Relaxed structures from a DFT study of Au on Zn's site in ZnO (P63mc); Au relaxed off the site

They can include metastable forms, forms that only their symmetry keeps from distorting, and reference structures, such as a clean host or a free molecule. Many lattices were held, and may come from another functional.

A supercell with the defect (1 Au, 36 O and 35 Zn atoms, charge -1), relaxed in r2SCAN:
72
Lattice="9.7223 0 0 4.8612 8.4198 0 0 0 10.4402" pbc="T T T"
Zn 3.254 1.876 0.002
Zn 6.488 7.475 0.002
Au 10.223 1.585 0.418
O 3.27 1.868 2.004
O 6.443 1.886 1.969
O 4.849 4.682 1.976
O 8.067 4.698 1.969
O 11.345 4.682 1.98
O 6.496 7.455 2.004
O 9.734 7.474 1.964
O 12.957 7.475 1.98
O 9.585 1.946 2.361
Zn 1.637 0.921 2.626
Zn 4.864 0.912 2.6
Zn 7.985 0.893 2.638
Zn 3.233 3.741 2.594
Zn 6.469 3.745 2.599
Zn 9.696 3.857 2.638
Zn 4.855 6.549 2.594
Zn 11.345 6.542 2.6
Zn 8.12 6.55 2.601
O 1.633 0.932 4.602
O 4.87 0.921 4.578
O 8.052 0.914 4.62
O 6.476 3.749 4.582
O 3.243 3.758 4.574
O 9.719 3.801 4.62
O 4.852 6.544 4.574
O 8.123 6.554 4.579
O 11.343 6.553 4.581
Zn 9.692 1.894 5.109
Zn 3.265 1.886 5.176
Zn 6.463 1.885 5.239
Zn 4.861 4.683 5.226
Zn 8.085 4.694 5.239
Zn 11.355 4.691 5.236
Zn 6.485 7.463 5.176
Zn 9.734 7.482 5.242
Zn 12.962 7.474 5.236
O 3.275 1.888 7.139
O 9.699 1.881 7.097
O 6.482 7.44 7.139
O 6.464 1.881 7.196
O 4.855 4.677 7.198
O 8.082 4.682 7.196
O 11.351 4.678 7.196
O 9.725 7.479 7.215
O 12.964 7.471 7.196
Zn 1.604 0.94 7.615
Zn 8.118 0.951 7.831
Zn 3.234 3.732 7.831
Zn 6.476 3.74 7.841
Zn 9.713 3.713 7.831
Zn 4.862 6.552 7.831
Zn 4.856 0.937 7.853
Zn 8.095 6.544 7.853
Zn 11.35 6.54 7.863
O 1.858 0.801 9.517
O 7.99 0.883 9.738
O 9.716 3.87 9.738
O 4.867 0.938 9.822
O 3.252 3.742 9.806
O 6.465 3.755 9.814
O 4.87 6.544 9.806
O 8.105 6.546 9.822
O 11.368 6.538 9.829
Zn 6.517 1.876 10.421
Zn 8.119 4.65 10.421
Zn 11.323 4.646 10.424
Zn 4.857 4.684 10.436
Zn 9.742 7.477 10.409
Zn 12.984 7.525 10.424

A supercell with the defect (1 Au, 96 O and 95 Zn atoms, charge -1), relaxed in r2SCAN:
192
Lattice="12.9631 0 0 6.4815 11.2264 0 0 0 15.6603" pbc="T T T"
Zn 3.266 1.879 0.008
Zn 6.49 1.878 0.001
Zn 4.858 4.68 -0.001
Zn 8.097 4.682 0
Zn 6.479 7.486 -0.001
Zn 9.721 7.476 0
Zn 8.108 10.266 0.009
Au 13.475 1.579 0.421
O 3.287 1.867 2.009
O 6.476 1.879 1.985
O 9.672 1.885 1.982
O 4.855 4.681 1.983
O 8.087 4.686 1.984
O 11.305 4.713 1.983
O 14.59 4.689 1.995
O 6.475 7.487 1.984
O 9.712 7.484 1.985
O 12.965 7.481 1.976
O 16.209 7.48 1.984
O 8.128 10.252 2.009
O 11.356 10.283 1.98
O 14.586 10.289 1.976
O 17.817 10.278 1.994
O 12.828 1.948 2.356
Zn 1.648 0.919 2.632
Zn 4.883 0.919 2.62
Zn 8.078 0.929 2.604
Zn 11.228 0.899 2.646
Zn 3.236 3.737 2.607
Zn 6.473 3.745 2.605
Zn 9.711 3.747 2.603
Zn 12.937 3.858 2.647
Zn 4.861 6.548 2.607
Zn 8.095 6.553 2.606
Zn 11.336 6.57 2.604
Zn 14.588 6.558 2.603
Zn 9.747 9.343 2.62
Zn 12.974 9.347 2.597
Zn 16.198 9.345 2.603
Zn 6.482 9.361 2.607
O 1.632 0.93 4.611
O 4.867 0.93 4.604
O 8.088 0.932 4.59
O 11.298 0.919 4.64
O 3.242 3.746 4.596
O 6.478 3.744 4.59
O 9.711 3.749 4.592
O 12.956 3.79 4.641
O 4.86 6.55 4.591
O 8.099 6.552 4.59
O 11.34 6.563 4.59
O 14.585 6.56 4.588
O 16.196 9.35 4.588
O 6.48 9.354 4.596
O 9.73 9.354 4.604
O 12.967 9.353 4.583
Zn 12.945 1.882 5.148
Zn 3.247 1.874 5.217
Zn 6.48 1.877 5.221
Zn 9.695 1.884 5.228
Zn 4.862 4.681 5.217
Zn 8.093 4.684 5.218
Zn 11.319 4.697 5.228
Zn 14.594 4.694 5.224
Zn 6.48 7.483 5.216
Zn 9.718 7.484 5.221
Zn 12.964 7.486 5.218
Zn 16.205 7.485 5.22
Zn 8.103 10.285 5.217
Zn 11.354 10.285 5.22
Zn 14.583 10.29 5.218
Zn 17.817 10.276 5.223
O 3.247 1.873 7.199
O 6.483 1.876 7.2
O 9.705 1.878 7.205
O 12.958 1.873 7.158
O 4.867 4.682 7.196
O 8.093 4.682 7.198
O 11.327 4.688 7.205
O 14.589 4.689 7.201
O 6.48 7.476 7.196
O 9.718 7.48 7.2
O 12.962 7.487 7.199
O 16.204 7.484 7.2
O 8.103 10.284 7.199
O 11.351 10.286 7.198
O 14.58 10.289 7.199
O 17.817 10.28 7.201
Zn 1.609 0.941 7.793
Zn 4.866 0.931 7.819
Zn 8.096 0.931 7.836
Zn 11.34 0.938 7.787
Zn 3.243 3.748 7.814
Zn 6.48 3.743 7.836
Zn 9.712 3.747 7.831
Zn 12.959 3.742 7.786
Zn 4.859 6.549 7.835
Zn 8.099 6.549 7.836
Zn 11.342 6.555 7.836
Zn 14.582 6.554 7.836
Zn 6.477 9.348 7.813
Zn 9.728 9.352 7.818
Zn 12.966 9.353 7.842
Zn 16.198 9.353 7.836
O 1.622 0.936 9.778
O 4.877 0.927 9.794
O 8.099 0.931 9.81
O 11.333 0.932 9.766
O 6.481 3.742 9.814
O 9.717 3.746 9.803
O 3.245 3.756 9.787
O 12.962 3.753 9.765
O 4.86 6.551 9.812
O 8.103 6.55 9.813
O 11.346 6.555 9.809
O 14.584 6.555 9.81
O 6.473 9.346 9.786
O 9.739 9.347 9.793
O 12.968 9.354 9.818
O 16.199 9.353 9.81
Zn 3.254 1.879 10.382
Zn 9.727 1.87 10.429
Zn 12.948 1.881 10.378
Zn 4.86 4.679 10.447
Zn 11.346 4.676 10.429
Zn 14.578 4.675 10.426
Zn 6.481 7.487 10.447
Zn 8.103 10.277 10.381
Zn 11.346 10.29 10.449
Zn 17.825 10.298 10.426
Zn 6.485 1.87 10.451
Zn 8.103 4.678 10.45
Zn 9.726 7.484 10.45
Zn 12.965 7.482 10.457
Zn 16.203 7.486 10.454
Zn 14.587 10.292 10.457
O 3.275 1.888 12.349
O 12.947 1.88 12.343
O 8.104 10.251 12.348
O 6.486 1.868 12.424
O 9.719 1.877 12.394
O 4.862 4.679 12.422
O 8.099 4.679 12.424
O 11.334 4.675 12.393
O 14.587 4.67 12.393
O 6.48 7.482 12.422
O 9.727 7.481 12.423
O 12.965 7.479 12.431
O 16.2 7.485 12.428
O 11.344 10.289 12.425
O 14.588 10.29 12.431
O 17.832 10.29 12.393
Zn 1.616 0.937 12.853
Zn 3.231 3.734 13.043
Zn 6.483 9.366 13.043
Zn 4.853 0.94 13.056
Zn 8.119 0.941 13.063
Zn 11.359 0.95 13.07
Zn 6.48 3.739 13.053
Zn 9.729 3.736 13.051
Zn 12.956 3.718 13.071
Zn 4.858 6.55 13.052
Zn 11.345 6.528 13.061
Zn 14.583 6.525 13.064
Zn 8.104 6.55 13.053
Zn 9.714 9.359 13.056
Zn 12.966 9.351 13.061
Zn 16.223 9.365 13.065
O 1.878 0.786 14.752
O 4.888 0.933 15.033
O 8.085 0.94 15.035
O 11.212 0.872 14.972
O 3.254 3.743 15.023
O 6.477 3.748 15.033
O 9.701 3.754 15.029
O 12.953 3.891 14.972
O 4.868 6.546 15.032
O 8.095 6.551 15.033
O 11.33 6.562 15.034
O 14.603 6.55 15.039
O 6.488 9.344 15.023
O 9.738 9.335 15.032
O 12.974 9.349 15.039
O 16.213 9.338 15.039
Zn 12.969 7.464 15.644
Zn 11.348 10.288 15.65
Zn 14.604 10.297 15.644
Zn 9.745 1.877 15.651
Zn 14.567 4.646 15.656
Zn 11.347 4.657 15.651
Zn 16.21 7.482 15.658
Zn 17.844 10.322 15.656

A supercell with the defect (1 Au, 36 O and 35 Zn atoms, charge -1), relaxed in HSE06 with r2SCAN's correction to the forces for the k-mesh:
72
Lattice="9.7644 0 0 4.8822 8.4562 0 0 0 10.4873" pbc="T T T"
Au 10.264 1.594 0.419
O 3.279 1.877 2.009
O 6.475 1.891 1.981
O 4.871 4.701 1.985
O 8.106 4.717 1.981
O 11.392 4.703 1.992
O 6.521 7.492 2.009
O 9.772 7.509 1.977
O 13.012 7.509 1.992
O 9.642 1.947 2.359
Zn 1.646 0.924 2.647
Zn 4.884 0.922 2.609
Zn 8.032 0.903 2.65
Zn 3.247 3.758 2.605
Zn 6.499 3.76 2.609
Zn 4.875 6.578 2.605
Zn 8.15 6.578 2.61
Zn 11.392 6.572 2.61
Zn 9.739 3.862 2.651
O 1.64 0.935 4.63
O 4.889 0.928 4.598
O 8.091 0.92 4.641
O 3.256 3.772 4.595
O 6.503 3.765 4.602
O 9.761 3.812 4.641
O 4.873 6.573 4.594
O 8.154 6.581 4.598
O 11.39 6.58 4.601
Zn 9.736 1.899 5.149
Zn 3.278 1.893 5.206
Zn 4.881 4.702 5.246
Zn 6.512 7.495 5.205
Zn 6.493 1.891 5.258
Zn 8.122 4.712 5.258
Zn 11.402 4.71 5.256
Zn 9.773 7.516 5.258
Zn 13.017 7.507 5.255
O 9.744 1.888 7.143
O 3.287 1.896 7.177
O 6.493 1.89 7.225
O 4.877 4.698 7.228
O 8.117 4.703 7.226
O 11.402 4.7 7.225
O 6.509 7.476 7.176
O 9.766 7.514 7.243
O 13.021 7.503 7.225
Zn 1.613 0.943 7.67
Zn 4.88 0.942 7.884
Zn 8.15 0.952 7.871
Zn 9.757 3.736 7.871
Zn 3.248 3.752 7.864
Zn 6.505 3.757 7.874
Zn 4.882 6.58 7.863
Zn 8.132 6.573 7.884
Zn 11.398 6.57 7.894
O 1.857 0.809 9.582
O 8.013 0.875 9.781
O 9.76 3.899 9.782
O 4.89 6.57 9.85
O 4.887 0.941 9.863
O 3.267 3.759 9.85
O 6.495 3.769 9.857
O 8.141 6.575 9.863
O 11.413 6.567 9.871
Zn 3.273 1.885 10.483
Zn 6.544 1.881 10.465
Zn 4.88 4.703 10.481
Zn 8.157 4.671 10.466
Zn 11.372 4.671 10.471
Zn 6.518 7.501 10.483
Zn 9.782 7.51 10.458
Zn 13.036 7.552 10.47

A supercell with the defect (1 Au, 36 O and 35 Zn atoms, charge -1), relaxed in PBEsol with r2SCAN's correction to the forces for the k-mesh:
72
Lattice="9.708 0 0 4.854 8.4074 0 0 0 10.449" pbc="T T T"
Zn 3.245 1.876 0.006
Zn 6.474 7.465 0.008
Au 10.223 1.575 0.413
O 3.265 1.867 2.005
O 6.432 1.884 1.968
O 4.841 4.674 1.975
O 8.054 4.691 1.968
O 11.328 4.677 1.978
O 6.485 7.441 2.006
O 9.718 7.464 1.965
O 12.937 7.464 1.978
O 9.567 1.947 2.33
Zn 1.632 0.92 2.625
Zn 4.857 0.911 2.606
Zn 7.973 0.892 2.638
Zn 3.227 3.736 2.599
Zn 6.459 3.739 2.604
Zn 9.683 3.852 2.637
Zn 4.845 6.538 2.598
Zn 8.107 6.539 2.607
Zn 11.327 6.534 2.606
O 1.628 0.933 4.6
O 4.865 0.92 4.582
O 8.045 0.915 4.617
O 6.467 3.743 4.585
O 3.237 3.754 4.577
O 9.706 3.792 4.617
O 4.843 6.535 4.576
O 8.111 6.543 4.583
O 11.326 6.544 4.585
Zn 9.679 1.891 5.124
Zn 3.26 1.884 5.179
Zn 6.457 1.882 5.245
Zn 4.854 4.676 5.232
Zn 8.075 4.685 5.245
Zn 11.337 4.684 5.243
Zn 6.475 7.453 5.178
Zn 9.719 7.472 5.249
Zn 12.943 7.465 5.243
O 3.268 1.884 7.143
O 9.679 1.881 7.106
O 6.471 7.429 7.141
O 6.457 1.875 7.203
O 4.848 4.669 7.202
O 8.072 4.673 7.203
O 11.33 4.671 7.203
O 9.708 7.469 7.221
O 12.943 7.464 7.203
Zn 1.598 0.938 7.616
Zn 3.228 3.727 7.838
Zn 6.466 3.734 7.849
Zn 4.853 6.542 7.838
Zn 4.847 0.936 7.861
Zn 8.104 0.948 7.851
Zn 9.698 3.709 7.85
Zn 8.08 6.534 7.861
Zn 11.331 6.531 7.872
O 1.851 0.8 9.517
O 4.859 0.94 9.83
O 8.004 0.895 9.759
O 3.248 3.738 9.811
O 6.459 3.748 9.82
O 9.704 3.84 9.758
O 4.861 6.533 9.811
O 8.091 6.537 9.829
O 11.351 6.53 9.838
Zn 6.511 1.872 10.43
Zn 8.112 4.642 10.431
Zn 11.306 4.638 10.434
Zn 4.852 4.676 10.446
Zn 9.725 7.468 10.421
Zn 12.968 7.517 10.434
